Relaxed structures: ZrMoTe8

Films of ZrMoTe8 with (100) faces were cut to different thicknesses. Each has the bulk's composition, and bare surfaces. The in-plane lattice was held at the bulk's, and all atoms relaxed.

The (100) surface of ZrMoTe8 (P422), 6.5 Å film, relaxed in PBEsol (GPAW):
10
Lattice="6.4466 0 0 0 6.8586 0 0 0 17.2308" pbc="T T F"
Te 0.633 1.804 6.444
Te 5.813 5.054 6.444
Te 4.395 1.825 7.51
Te 2.051 5.033 7.51
Zr 0 0 8.615
Mo 0 3.429 8.615
Te 2.051 1.825 9.721
Te 4.395 5.033 9.721
Te 5.813 1.804 10.787
Te 0.633 5.054 10.787

The (100) surface of ZrMoTe8 (P422), 12.9 Å film, relaxed in PBEsol (GPAW):
20
Lattice="6.4466 0 0 0 6.8586 0 0 0 23.6965" pbc="T T F"
Te 0.695 1.807 6.576
Te 5.751 5.052 6.576
Te 4.39 1.814 7.622
Te 2.057 5.044 7.622
Zr 0 0 8.737
Mo 0 3.429 8.737
Te 2.157 1.818 9.612
Te 4.289 5.04 9.612
Te 5.439 1.815 10.826
Te 1.007 5.044 10.826
Te 1.007 1.815 12.87
Te 5.439 5.044 12.87
Te 4.289 1.818 14.085
Te 2.157 5.04 14.085
Zr 0 0 14.959
Mo 0 3.429 14.96
Te 2.057 1.814 16.074
Te 4.39 5.044 16.074
Te 5.751 1.807 17.12
Te 0.695 5.052 17.12

The (100) surface of ZrMoTe8 (P422), 19.4 Å film, relaxed in PBEsol (GPAW):
30
Lattice="6.4466 0 0 0 6.8586 0 0 0 30.1622" pbc="T T F"
Te 0.665 1.804 6.542
Te 5.781 5.054 6.542
Te 4.374 1.817 7.634
Te 2.073 5.042 7.634
Zr 0 0 8.725
Mo 0 3.429 8.724
Te 2.143 1.816 9.633
Te 4.303 5.043 9.633
Te 5.426 1.826 10.802
Te 1.02 5.033 10.802
Te 0.928 1.806 12.95
Te 5.519 5.052 12.95
Te 4.34 1.81 14.14
Te 2.106 5.049 14.14
Zr 0 0 15.081
Mo 0 3.429 15.081
Te 2.106 1.81 16.022
Te 4.34 5.049 16.022
Te 5.519 1.806 17.212
Te 0.928 5.052 17.212
Te 1.02 1.826 19.361
Te 5.426 5.033 19.361
Te 4.303 1.816 20.529
Te 2.143 5.043 20.529
Zr 0 0 21.437
Mo 0 3.429 21.438
Te 2.073 1.817 22.528
Te 4.374 5.042 22.528
Te 5.781 1.804 23.62
Te 0.665 5.054 23.62
